Relaxed structures: Cd5ZnTe6

In Cd5ZnTe6, one Te atom in 12 (site 3 of 4) was replaced by Cl, Se or Sb. All runs used one cell of 24 atoms, in which the atoms and the lattice relaxed.

Cd5ZnTe6 (R3), relaxed in r2SCAN (VASP):
{"group": "R3", "cell": {"a": 7.927, "c": 22.534}, "sites": [["Cd", "3a", 0, 0, 0.3369], ["Cd", "3a", 0, 0, 0.6643], ["Cd", "9b", 0.0007, 0.6614, 0.4994], ["Te", "3a", 0, 0, 0.2111], ["Te", "3a", 0, 0, 0.5387], ["Te", "3a", 0, 0, 0.8809], ["Te", "9b", 0.0183, 0.6704, 0.7067], ["Zn", "3a", 0, 0, 0.9998]]}

Cl substituting for Te (site 3 of 4) in Cd5ZnTe6 (R3), 1 in 12, relaxed in r2SCAN (VASP):
24
Lattice="3.9776 6.8894 0 3.9776 -6.8894 0 0 -4.5929 -14.8787" pbc="T T T"
Cd 3.978 -6.889 -14.869
Te 3.978 2.296 -12.236
Te 3.978 -2.296 -12.097
Te 3.978 -6.889 -12.023
Cd 5.343 -4.569 -11.141
Cd 1.327 -2.342 -11.141
Cd 5.263 0.022 -11.141
Te 5.267 -4.464 -8.285
Te 1.456 -2.33 -8.285
Te 5.21 -0.096 -8.285
Cd 3.978 -6.889 -7.575
Zn 3.978 -2.296 -7.459
Cd 3.978 2.296 -7.411
Te 3.978 -2.296 -4.773
Te 3.978 -6.889 -4.724
Cl 3.978 2.296 -4.573
Cd 5.272 -4.592 -3.716
Cd 1.342 -2.27 -3.716
Cd 5.318 -0.028 -3.716
Te 5.243 -4.695 -0.894
Te 1.268 -2.193 -0.894
Te 5.422 -0.001 -0.894
Zn 3.978 -6.889 -0.047
Cd 3.978 2.296 -0.049

Cl substituting for Te (site 3 of 4) in Cd5ZnTe6 (R3), 1 in 12, relaxed in PBEsol (GPAW):
24
Lattice="3.9268 6.8014 0 3.9268 -6.8014 0 0 -4.5343 -14.6758" pbc="T T T"
Cd 3.927 -6.801 -14.668
Te 3.927 2.267 -12.069
Te 3.927 -6.801 -11.86
Te 3.927 -2.267 -11.922
Cd 5.277 -4.514 -10.99
Cd 1.306 -2.313 -10.99
Cd 5.198 0.025 -10.99
Te 5.204 -4.415 -8.174
Te 1.428 -2.299 -8.174
Te 5.148 -0.087 -8.174
Cd 3.927 -6.801 -7.469
Zn 3.927 -2.267 -7.36
Cd 3.927 2.267 -7.303
Te 3.927 -6.801 -4.659
Te 3.927 -2.267 -4.705
Cl 3.927 2.267 -4.515
Cd 5.209 -4.532 -3.668
Cd 1.324 -2.245 -3.668
Cd 5.247 -0.024 -3.668
Te 5.182 -4.627 -0.882
Te 1.255 -2.174 -0.882
Te 5.343 0 -0.882
Zn 3.927 -6.801 -0.055
Cd 3.927 2.267 -0.039

Se substituting for Te (site 3 of 4) in Cd5ZnTe6 (R3), 1 in 12, relaxed in r2SCAN (VASP):
24
Lattice="3.9412 6.8263 0 3.9412 -6.8263 0 0 -4.5509 -14.9435" pbc="T T T"
Cd 3.941 -6.826 -14.923
Te 3.941 2.275 -12.315
Te 3.941 -2.275 -12.159
Te 3.941 -6.826 -12.087
Cd 5.302 -4.528 -11.175
Cd 1.311 -2.327 -11.175
Cd 5.211 0.029 -11.175
Te 5.237 -4.428 -8.338
Te 1.429 -2.321 -8.338
Te 5.158 -0.077 -8.338
Cd 3.941 -6.826 -7.533
Zn 3.941 -2.275 -7.463
Cd 3.941 2.275 -7.285
Te 3.941 -2.275 -4.793
Te 3.941 -6.826 -4.708
Se 3.941 2.275 -4.609
Cd 5.333 -4.543 -3.778
Cd 1.281 -2.347 -3.778
Cd 5.209 0.064 -3.778
Te 5.192 -4.647 -0.937
Te 1.262 -2.173 -0.937
Te 5.37 -0.006 -0.937
Zn 3.941 -6.826 -0.052
Cd 3.941 2.275 -0.036

Se substituting for Te (site 3 of 4) in Cd5ZnTe6 (R3), 1 in 12, relaxed in PBEsol (GPAW):
24
Lattice="3.8922 6.7415 0 3.8922 -6.7415 0 0 -4.4943 -14.7565" pbc="T T T"
Cd 3.892 -6.742 -14.735
Te 3.892 2.247 -12.16
Te 3.892 -2.247 -12.002
Te 3.892 -6.742 -11.936
Cd 5.237 -4.473 -11.035
Cd 1.292 -2.298 -11.035
Cd 5.148 0.03 -11.035
Te 5.174 -4.38 -8.236
Te 1.404 -2.29 -8.236
Te 5.099 -0.071 -8.236
Cd 3.892 -6.742 -7.435
Zn 3.892 -2.247 -7.37
Cd 3.892 2.247 -7.2
Te 3.892 -2.247 -4.727
Te 3.892 -6.742 -4.646
Se 3.892 2.247 -4.553
Cd 5.266 -4.486 -3.729
Cd 1.266 -2.317 -3.729
Cd 5.145 0.062 -3.729
Te 5.132 -4.582 -0.926
Te 1.25 -2.154 -0.926
Te 5.294 -0.006 -0.926
Zn 3.892 -6.742 -0.061
Cd 3.892 2.247 -0.029

Sb substituting for Te (site 3 of 4) in Cd5ZnTe6 (R3), 1 in 12, spin-polarized, relaxed in r2SCAN (VASP):
24
Lattice="3.9473 6.8369 0 3.9473 -6.8369 0 0 -4.5579 -15.1048" pbc="T T T"
Zn 3.947 2.279 -15.08
Cd 3.947 -6.837 -15.034
Te 3.947 -2.279 -12.357
Te 3.947 2.279 -12.405
Te 3.947 -6.837 -12.21
Cd 5.283 -4.518 -11.309
Cd 1.341 -2.317 -11.309
Cd 5.218 -0.003 -11.309
Te 5.22 -4.436 -8.478
Te 1.443 -2.303 -8.478
Te 5.179 -0.098 -8.478
Cd 3.947 -6.837 -7.622
Zn 3.947 -2.279 -7.565
Cd 3.947 2.279 -7.442
Te 3.947 -2.279 -4.866
Te 3.947 -6.837 -4.773
Sb 3.947 2.279 -4.69
Cd 5.283 -4.549 -3.754
Cd 1.314 -2.301 -3.754
Cd 5.245 0.013 -3.754
Te 5.165 -4.657 -0.908
Te 1.278 -2.145 -0.908
Te 5.398 -0.035 -0.908
Cd 3.947 2.279 -0.091

Sb substituting for Te (site 3 of 4) in Cd5ZnTe6 (R3), 1 in 12, spin-polarized, relaxed in PBEsol (GPAW):
24
Lattice="3.8969 6.7496 0 3.8969 -6.7496 0 0 -4.4997 -14.9054" pbc="T T T"
Zn 3.897 2.25 -14.877
Cd 3.897 -6.75 -14.844
Te 3.897 -2.25 -12.197
Te 3.897 2.25 -12.23
Te 3.897 -6.75 -12.055
Cd 5.212 -4.461 -11.158
Cd 1.324 -2.283 -11.158
Cd 5.155 -0.005 -11.158
Te 5.156 -4.384 -8.365
Te 1.419 -2.273 -8.365
Te 5.116 -0.092 -8.365
Cd 3.897 -6.75 -7.516
Zn 3.897 -2.25 -7.451
Cd 3.897 2.25 -7.353
Te 3.897 -2.25 -4.787
Te 3.897 -6.75 -4.709
Sb 3.897 2.25 -4.63
Cd 5.213 -4.493 -3.707
Cd 1.296 -2.268 -3.707
Cd 5.181 0.011 -3.707
Te 5.103 -4.594 -0.901
Te 1.264 -2.122 -0.901
Te 5.324 -0.033 -0.901
Cd 3.897 2.25 -0.094
